Relaxed structures: Ti2TaNbN4

Films of Ti2TaNbN4 with (100) faces were cut to different thicknesses. Each has the bulk's composition, and bare surfaces. Indices refer to the conventional cell of the ordered crystal (I4/mmm). On the tetragonal axes of the simpler crystal in which Nb and Ta aren't told apart, (100) is of the type {110}. The in-plane lattice was held at the bulk's, and all atoms relaxed.

Ti2TaNbN4 (I4/mmm), relaxed in r2SCAN:
{"group": "I4/mmm", "cell": {"a": 4.332, "c": 8.637}, "sites": [["N", "4c", 0, 0.5, 0], ["N", "4e", 0, 0, 0.2526], ["Nb", "2a", 0, 0, 0], ["Ta", "2b", 0, 0, 0.5], ["Ti", "4d", 0, 0.5, 0.25]]}

Ti2TaNbN4 (I4/mmm), relaxed in r2SCAN+SOC:
{"group": "I4/mmm", "cell": {"a": 4.332, "c": 8.637}, "sites": [["N", "4c", 0, 0.5, 0], ["N", "4e", 0, 0, 0.2527], ["Nb", "2a", 0, 0, 0], ["Ta", "2b", 0, 0, 0.5], ["Ti", "4d", 0, 0.5, 0.25]]}

The (100) surface of Ti2TaNbN4 (I4/mmm), 4.3 Å film, relaxed in r2SCAN:
16
Lattice="8.6372 0 0 0 4.3321 0 0 0 15.1523" pbc="T T F"
N 0 0 6.305
N 2.124 2.166 6.422
N 6.513 2.166 6.422
N 4.319 0 6.479
Ti 2.074 0 6.623
Ti 6.563 0 6.623
Ta 0 2.166 6.598
Nb 4.319 2.166 6.632
Nb 0 0 8.521
Ti 2.245 2.166 8.529
Ti 6.392 2.166 8.529
Ta 4.319 0 8.554
N 2.194 0 8.731
N 6.443 0 8.731
N 0 2.166 8.674
N 4.319 2.166 8.847

The (100) surface of Ti2TaNbN4 (I4/mmm), 4.3 Å film, relaxed in PBEsol:
16
Lattice="8.586 0 0 0 4.3047 0 0 0 15.1523" pbc="T T F"
N 0 0 6.336
N 2.119 2.152 6.434
N 6.467 2.152 6.434
N 4.293 0 6.472
Ti 2.09 0 6.623
Ti 6.496 0 6.623
Ta 0 2.152 6.599
Nb 4.293 2.152 6.63
Nb 0 0 8.523
Ti 2.203 2.152 8.53
Ti 6.383 2.152 8.53
Ta 4.293 0 8.553
N 2.174 0 8.718
N 6.412 0 8.718
N 0 2.152 8.68
N 4.293 2.152 8.817

The (100) surface of Ti2TaNbN4 (I4/mmm), 6.5 Å film, relaxed in r2SCAN:
24
Lattice="8.6372 0 0 0 4.3321 0 0 0 17.3047" pbc="T T F"
N 0 0 6.341
N 4.319 0 6.368
N 2.127 2.166 6.416
N 6.51 2.166 6.416
Nb 4.319 2.166 6.638
Ti 2.185 0 6.667
Ti 6.453 0 6.667
Ta 0 2.166 6.655
Nb 0 0 8.652
N 2.18 0 8.652
Ta 4.319 0 8.652
N 6.457 0 8.652
N 0 2.166 8.652
Ti 2.15 2.166 8.652
N 4.319 2.166 8.652
Ti 6.487 2.166 8.652
Ti 2.185 0 10.638
Ti 6.453 0 10.638
Ta 0 2.166 10.65
Nb 4.319 2.166 10.667
N 4.319 0 10.937
N 2.127 2.166 10.889
N 6.51 2.166 10.889
N 0 0 10.964

The (100) surface of Ti2TaNbN4 (I4/mmm), 6.5 Å film, relaxed in PBEsol:
24
Lattice="8.586 0 0 0 4.3047 0 0 0 17.3047" pbc="T T F"
N 0 0 6.36
N 4.293 0 6.386
N 2.122 2.152 6.426
N 6.464 2.152 6.426
Nb 4.293 2.152 6.637
Ti 2.17 0 6.674
Ti 6.416 0 6.674
Ta 0 2.152 6.653
Nb 0 0 8.652
N 2.162 0 8.652
Ta 4.293 0 8.652
N 6.424 0 8.652
N 0 2.152 8.652
Ti 2.14 2.152 8.652
N 4.293 2.152 8.652
Ti 6.446 2.152 8.652
Ti 2.17 0 10.63
Ti 6.416 0 10.63
Ta 0 2.152 10.651
Nb 4.293 2.152 10.667
N 0 0 10.945
N 4.293 0 10.919
N 2.122 2.152 10.878
N 6.464 2.152 10.878

The (100) surface of Ti2TaNbN4 (I4/mmm), 8.6 Å film, relaxed in r2SCAN:
32
Lattice="8.6372 0 0 0 4.3321 0 0 0 19.457" pbc="T T F"
N 0 0 6.233
N 4.319 0 6.349
N 2.132 2.166 6.408
N 6.505 2.166 6.408
Ti 2.136 0 6.607
Ti 6.501 0 6.607
Ta 0 2.166 6.604
Nb 4.319 2.166 6.607
Nb 0 0 8.495
N 2.178 0 8.646
Ta 4.319 0 8.553
N 6.459 0 8.646
Ti 2.179 2.166 8.635
Ti 6.458 2.166 8.635
N 0 2.166 8.675
N 4.319 2.166 8.724
N 0 0 10.732
Ti 2.139 0 10.822
N 4.319 0 10.782
Ti 6.498 0 10.822
N 2.14 2.166 10.811
N 6.497 2.166 10.811
Ta 0 2.166 10.904
Nb 4.319 2.166 10.962
Nb 0 0 12.85
Ti 2.182 2.166 12.85
Ti 6.455 2.166 12.85
Ta 4.319 0 12.853
N 2.187 0 13.049
N 6.451 0 13.049
N 0 2.166 13.108
N 4.319 2.166 13.224

The (100) surface of Ti2TaNbN4 (I4/mmm), 8.6 Å film, relaxed in PBEsol:
32
Lattice="8.586 0 0 0 4.3047 0 0 0 19.457" pbc="T T F"
N 0 0 6.285
N 4.293 0 6.364
N 2.125 2.152 6.429
N 6.461 2.152 6.429
Ti 2.143 0 6.631
Ti 6.443 0 6.631
Ta 0 2.152 6.62
Nb 4.293 2.152 6.623
Nb 0 0 8.53
Ta 4.293 0 8.575
Ti 2.159 2.152 8.649
Ti 6.427 2.152 8.649
N 2.16 0 8.654
N 6.426 0 8.654
N 0 2.152 8.678
N 4.293 2.152 8.715
N 0 0 10.742
Ti 2.134 0 10.808
N 4.293 0 10.779
Ti 6.452 0 10.808
N 2.133 2.152 10.803
N 6.453 2.152 10.803
Ta 0 2.152 10.882
Nb 4.293 2.152 10.927
Nb 0 0 12.834
Ta 4.293 0 12.837
Ti 2.15 2.152 12.826
Ti 6.436 2.152 12.826
N 2.168 0 13.028
N 6.419 0 13.028
N 0 2.152 13.093
N 4.293 2.152 13.172

The (100) surface of Ti2TaNbN4 (I4/mmm), 10.8 Å film, relaxed in r2SCAN:
40
Lattice="8.6372 0 0 0 4.3321 0 0 0 21.6093" pbc="T T F"
N 0 0 6.302
N 4.319 0 6.365
N 2.126 2.166 6.414
N 6.511 2.166 6.414
Ti 2.148 0 6.648
Ti 6.49 0 6.648
Ta 0 2.166 6.638
Nb 4.319 2.166 6.632
Nb 0 0 8.596
Ta 4.319 0 8.629
N 2.181 0 8.673
N 6.456 0 8.673
N 0 2.166 8.668
Ti 2.168 2.166 8.659
N 4.319 2.166 8.674
Ti 6.47 2.166 8.659
N 0 0 10.805
Ti 2.161 0 10.805
N 4.319 0 10.805
Ti 6.476 0 10.805
Ta 0 2.166 10.805
N 2.138 2.166 10.805
Nb 4.319 2.166 10.805
N 6.499 2.166 10.805
N 2.181 0 12.937
N 6.456 0 12.937
N 0 2.166 12.941
N 4.319 2.166 12.936
Nb 0 0 13.013
Ta 4.319 0 12.981
Ti 2.168 2.166 12.95
Ti 6.47 2.166 12.95
Ti 2.148 0 14.961
Ti 6.49 0 14.961
Ta 0 2.166 14.971
Nb 4.319 2.166 14.977
N 4.319 0 15.245
N 2.126 2.166 15.195
N 6.511 2.166 15.195
N 0 0 15.307

The (100) surface of Ti2TaNbN4 (I4/mmm), 10.8 Å film, relaxed in PBEsol:
40
Lattice="8.586 0 0 0 4.3047 0 0 0 21.6093" pbc="T T F"
N 0 0 6.346
N 4.293 0 6.384
N 2.122 2.152 6.434
N 6.464 2.152 6.434
Ti 2.15 0 6.672
Ti 6.436 0 6.672
Ta 0 2.152 6.653
Nb 4.293 2.152 6.652
Nb 0 0 8.632
N 2.163 0 8.681
Ta 4.293 0 8.654
N 6.423 0 8.681
N 0 2.152 8.671
Ti 2.148 2.152 8.678
N 4.293 2.152 8.678
Ti 6.439 2.152 8.678
N 0 0 10.805
Ti 2.147 0 10.805
N 4.293 0 10.805
Ti 6.439 0 10.805
Ta 0 2.152 10.805
N 2.131 2.152 10.805
Nb 4.293 2.152 10.805
N 6.456 2.152 10.805
N 2.163 0 12.928
N 6.423 0 12.928
N 0 2.152 12.939
Ti 2.148 2.152 12.931
N 4.293 2.152 12.932
Ti 6.439 2.152 12.931
Nb 0 0 12.977
Ta 4.293 0 12.956
Ti 2.15 0 14.937
Ti 6.436 0 14.937
Ta 0 2.152 14.956
Nb 4.293 2.152 14.957
N 4.293 0 15.225
N 2.122 2.152 15.176
N 6.464 2.152 15.176
N 0 0 15.263

The (100) surface of Ti2TaNbN4 (I4/mmm), 10.8 Å film, relaxed in r2SCAN+SOC:
40
Lattice="8.6368 0 0 0 4.332 0 0 0 21.6093" pbc="T T F"
N 0 0 6.301
N 4.318 0 6.366
N 2.126 2.166 6.414
N 6.511 2.166 6.414
Ti 2.147 0 6.647
Ti 6.49 0 6.647
Ta 0 2.166 6.637
Nb 4.318 2.166 6.631
Nb 0 0 8.595
Ta 4.318 0 8.627
N 2.181 0 8.673
N 6.456 0 8.673
N 0 2.166 8.669
Ti 2.167 2.166 8.658
N 4.318 2.166 8.673
Ti 6.469 2.166 8.658
N 0 0 10.805
Ti 2.163 0 10.805
N 4.318 0 10.805
Ti 6.474 0 10.805
Ta 0 2.166 10.805
N 2.137 2.166 10.805
Nb 4.318 2.166 10.805
N 6.5 2.166 10.805
N 2.181 0 12.937
N 6.456 0 12.937
N 0 2.166 12.941
N 4.318 2.166 12.936
Nb 0 0 13.015
Ta 4.318 0 12.982
Ti 2.167 2.166 12.951
Ti 6.469 2.166 12.951
Ti 2.147 0 14.962
Ti 6.49 0 14.962
Ta 0 2.166 14.972
Nb 4.318 2.166 14.978
N 4.318 0 15.244
N 2.126 2.166 15.195
N 6.511 2.166 15.195
N 0 0 15.309
